Relaxed structures: ZnGeO3

In ZnGeO3, one Ge atom in 8 was replaced by Ga, In or Sb. All runs used one cell of 40 atoms, in which the atoms and the lattice relaxed.

Ga substituting for Ge in ZnGeO3 (R-3), 1 in 8, spin-polarized, relaxed in PBE (VASP):
{"group": "R3", "cell": {"a": 10.119, "c": 14.028}, "sites": [["Ga", "3a", 0, 0, 0.1499], ["Ge", "3a", 0, 0, 0.8438], ["Ge", "9b", 0.0009, 0.4993, 0.8447], ["Ge", "9b", 0.001, 0.5013, 0.1566], ["O", "9b", 0.0063, 0.6877, 0.576], ["O", "9b", 0.0088, 0.1891, 0.5775], ["O", "9b", 0.0113, 0.1618, 0.244], ["O", "9b", 0.0198, 0.347, 0.0917], ["O", "9b", 0.0275, 0.8425, 0.0861], ["O", "9b", 0.1564, 0.6734, 0.0915], ["O", "9b", 0.1592, 0.1442, 0.7571], ["O", "9b", 0.1745, 0.0234, 0.9099], ["Zn", "3a", 0, 0, 0.3601], ["Zn", "3a", 0, 0, 0.63], ["Zn", "9b", 0.0012, 0.5013, 0.3698], ["Zn", "9b", 0.0033, 0.5016, 0.6338]]}

In substituting for Ge in ZnGeO3 (R-3), 1 in 8, spin-polarized, relaxed in PBE (VASP):
{"group": "R3", "cell": {"a": 10.199, "c": 14.092}, "sites": [["Ge", "3a", 0, 0, 0.8442], ["Ge", "9b", 0.1656, 0.832, 0.4909], ["Ge", "9b", 0.1678, 0.3391, 0.1781], ["In", "3a", 0, 0, 0.1435], ["O", "9b", 0.0058, 0.6884, 0.575], ["O", "9b", 0.011, 0.1891, 0.579], ["O", "9b", 0.0161, 0.1705, 0.2464], ["O", "9b", 0.0187, 0.3476, 0.0942], ["O", "9b", 0.032, 0.8297, 0.0812], ["O", "9b", 0.1588, 0.1428, 0.758], ["O", "9b", 0.1594, 0.6707, 0.0935], ["O", "9b", 0.1739, 0.0247, 0.9109], ["Zn", "3a", 0, 0, 0.3604], ["Zn", "3a", 0, 0, 0.6302], ["Zn", "9b", 0.0037, 0.5023, 0.6308], ["Zn", "9b", 0.007, 0.5025, 0.3693]]}

Sb substituting for Ge in ZnGeO3 (R-3), 1 in 8, relaxed in PBE (VASP):
{"group": "R3", "cell": {"a": 10.218, "c": 14.196}, "sites": [["Ge", "3a", 0, 0, 0.8439], ["Ge", "9b", 0.1669, 0.8316, 0.4905], ["Ge", "9b", 0.1707, 0.3426, 0.1772], ["O", "9b", 0.0066, 0.6885, 0.5752], ["O", "9b", 0.0104, 0.1885, 0.5778], ["O", "9b", 0.0169, 0.1668, 0.2429], ["O", "9b", 0.0225, 0.3495, 0.0924], ["O", "9b", 0.0246, 0.8365, 0.0849], ["O", "9b", 0.1539, 0.6716, 0.092], ["O", "9b", 0.1584, 0.1434, 0.7578], ["O", "9b", 0.174, 0.0227, 0.9097], ["Sb", "3a", 0, 0, 0.152], ["Zn", "3a", 0, 0, 0.3757], ["Zn", "3a", 0, 0, 0.6325], ["Zn", "9b", 0.0028, 0.5031, 0.6302], ["Zn", "9b", 0.0077, 0.5005, 0.368]]}
